Relaxed structures: GaSiO3

Shear strain was applied to GaSiO3 between [0001] and [11-20]. The strain is the decrease of the right angle between them, in hundredths of a radian. Indices refer to the conventional cell of the ordered crystal (P-31m). Only the atoms relaxed in the strained cells.

GaSiO3 (P-31m), relaxed in BEEF-vdW (VASP):
{"group": "P-31m", "cell": {"a": 4.718, "c": 6.153}, "sites": [["Ga", "2e", 0, 0, 0.3034], ["O", "6k", 0, 0.3665, 0.1598], ["Si", "2c", "1/3", "2/3", 0]]}

GaSiO3 (P-31m), relaxed in r2SCAN+D4 (our DFT code):
{"group": "P-31m", "cell": {"a": 4.647, "c": 6.058}, "sites": [["Ga", "2e", 0, 0, 0.304], ["O", "6k", 0, 0.3649, 0.1606], ["Si", "2c", "1/3", "2/3", 0]]}

GaSiO3 (P-31m), +0.75% shear strain between [0001] and [11-20], relaxed in r2SCAN (our DFT code):
{"group": "C2/m", "cell": {"a": 4.656, "b": 8.064, "c": 6.082, "beta": 90.43}, "sites": [["Ga", "4i", 0.0023, 0, 0.3036], ["O", "4i", 0.1339, 0.5, 0.8399], ["O", "8j", 0.1809, 0.1824, 0.8401], ["Si", "4g", 0, 0.3333, 0]]}

GaSiO3 (P-31m), +0.75% shear strain between [0001] and [11-20], relaxed in PBEsol (our DFT code):
{"group": "C2/m", "cell": {"a": 4.673, "b": 8.093, "c": 6.07, "beta": 90.43}, "sites": [["Ga", "4i", 0.0023, 0, 0.3034], ["O", "4i", 0.1329, 0.5, 0.8386], ["O", "8j", 0.1814, 0.1829, 0.8388], ["Si", "4g", 0, 0.3333, 0]]}

GaSiO3 (P-31m), +0.75% shear strain between [0001] and [11-20], relaxed in BEEF-vdW (VASP):
{"group": "C2/m", "cell": {"a": 4.718, "b": 8.173, "c": 6.153, "beta": 90.43}, "sites": [["Ga", "4i", 0.002, 0, 0.3034], ["O", "4i", 0.1322, 0.5, 0.8401], ["O", "8j", 0.1818, 0.1833, 0.8403], ["Si", "4g", 0, 0.3333, 0]]}

GaSiO3 (P-31m), +0.75% shear strain between [0001] and [11-20], relaxed in r2SCAN+D4 (our DFT code):
{"group": "C2/m", "cell": {"a": 4.647, "b": 8.049, "c": 6.058, "beta": 90.43}, "sites": [["Ga", "4i", 0.0023, 0, 0.304], ["O", "4i", 0.1337, 0.5, 0.8392], ["O", "8j", 0.181, 0.1825, 0.8394], ["Si", "4g", 0, 0.3333, 0]]}

GaSiO3 (P-31m), +1.5% shear strain between [0001] and [11-20], relaxed in r2SCAN (our DFT code):
{"group": "C2/m", "cell": {"a": 4.656, "b": 8.064, "c": 6.082, "beta": 90.86}, "sites": [["Ga", "4i", 0.0046, 0, 0.3036], ["O", "4i", 0.1325, 0.5, 0.8397], ["O", "8j", 0.1794, 0.1825, 0.8401], ["Si", "4g", 0, 0.3333, 0]]}

GaSiO3 (P-31m), +1.5% shear strain between [0001] and [11-20], relaxed in PBEsol (our DFT code):
{"group": "C2/m", "cell": {"a": 4.673, "b": 8.093, "c": 6.07, "beta": 90.86}, "sites": [["Ga", "4i", 0.0046, 0, 0.3034], ["O", "4i", 0.1315, 0.5, 0.8384], ["O", "8j", 0.1799, 0.183, 0.8388], ["Si", "4g", 0, 0.3333, 0]]}

GaSiO3 (P-31m), +1.5% shear strain between [0001] and [11-20], relaxed in BEEF-vdW (VASP):
{"group": "C2/m", "cell": {"a": 4.719, "b": 8.173, "c": 6.153, "beta": 90.86}, "sites": [["Ga", "4i", 0.0041, 0, 0.3035], ["O", "4i", 0.1309, 0.5, 0.84], ["O", "8j", 0.1804, 0.1834, 0.8403], ["Si", "4g", 0, 0.3333, 0]]}

GaSiO3 (P-31m), +1.5% shear strain between [0001] and [11-20], relaxed in r2SCAN+D4 (our DFT code):
{"group": "C2/m", "cell": {"a": 4.647, "b": 8.049, "c": 6.058, "beta": 90.86}, "sites": [["Ga", "4i", 0.0047, 0, 0.304], ["O", "4i", 0.1323, 0.5, 0.8391], ["O", "8j", 0.1795, 0.1825, 0.8395], ["Si", "4g", 0, 0.3333, 0]]}

GaSiO3 (P-31m), +2.25% shear strain between [0001] and [11-20], relaxed in r2SCAN (our DFT code):
{"group": "C2/m", "cell": {"a": 4.656, "b": 8.064, "c": 6.083, "beta": 91.29}, "sites": [["Ga", "4i", 0.0069, 0, 0.3037], ["O", "4i", 0.1311, 0.5, 0.8396], ["O", "8j", 0.178, 0.1825, 0.8402], ["Si", "4g", 0, 0.3333, 0]]}

GaSiO3 (P-31m), +2.25% shear strain between [0001] and [11-20], relaxed in PBEsol (our DFT code):
{"group": "C2/m", "cell": {"a": 4.673, "b": 8.093, "c": 6.071, "beta": 91.29}, "sites": [["Ga", "4i", 0.0069, 0, 0.3035], ["O", "4i", 0.1302, 0.5, 0.8383], ["O", "8j", 0.1785, 0.183, 0.8389], ["Si", "4g", 0, 0.3333, 0]]}

GaSiO3 (P-31m), +2.25% shear strain between [0001] and [11-20], relaxed in BEEF-vdW (VASP):
{"group": "C2/m", "cell": {"a": 4.719, "b": 8.173, "c": 6.154, "beta": 91.29}, "sites": [["Ga", "4i", 0.0066, 0, 0.3036], ["O", "4i", 0.1295, 0.5, 0.8398], ["O", "8j", 0.1789, 0.1834, 0.8404], ["Si", "4g", 0, 0.3333, 0]]}

GaSiO3 (P-31m), +2.25% shear strain between [0001] and [11-20], relaxed in r2SCAN+D4 (our DFT code):
{"group": "C2/m", "cell": {"a": 4.647, "b": 8.049, "c": 6.058, "beta": 91.29}, "sites": [["Ga", "4i", 0.007, 0, 0.3041], ["O", "4i", 0.1309, 0.5, 0.8389], ["O", "8j", 0.178, 0.1826, 0.8395], ["Si", "4g", 0, 0.3333, 0]]}
